Relaxed structures: ZrTaC2

One point defect at a time was put into ZrTaC2: C vacancy (next to 2 Ta and 4 Zr); Zr vacancy; Ta vacancy. The perfect cell has 32 atoms. Its lattice was held, and the atoms relaxed.

A neutral C vacancy (next to 2 Ta and 4 Zr) in ZrTaC2 (P4/mmm), 32-atom cell, relaxed in PBE (VASP):
{"group": "I4/mmm", "cell": {"a": 9.185, "c": 9.13}, "sites": [["C", "2a", 0, 0, 0], ["C", "4c", 0, 0.5, 0], ["C", "8h", 0.2484, 0.2484, 0.5], ["C", "16n", 0, 0.248, 0.2505], ["Ta", "4d", 0, 0.5, 0.25], ["Ta", "4e", 0, 0, 0.2335], ["Ta", "8f", 0.25, 0.25, 0.25], ["Zr", "8i", 0, 0.2518, 0], ["Zr", "8j", 0, 0.2548, 0.5]]}

A neutral Zr vacancy in ZrTaC2 (P4/mmm), 32-atom cell, relaxed in PBE (VASP):
{"group": "I4/mmm", "cell": {"a": 9.185, "c": 9.13}, "sites": [["C", "4d", 0, 0.5, 0.25], ["C", "4e", 0, 0, 0.2498], ["C", "8f", 0.25, 0.25, 0.25], ["C", "8i", 0, 0.2547, 0], ["C", "8j", 0, 0.2488, 0.5], ["Ta", "16n", 0, 0.2459, 0.2465], ["Zr", "2b", 0, 0, 0.5], ["Zr", "4c", 0, 0.5, 0], ["Zr", "8h", 0.247, 0.247, 0]]}
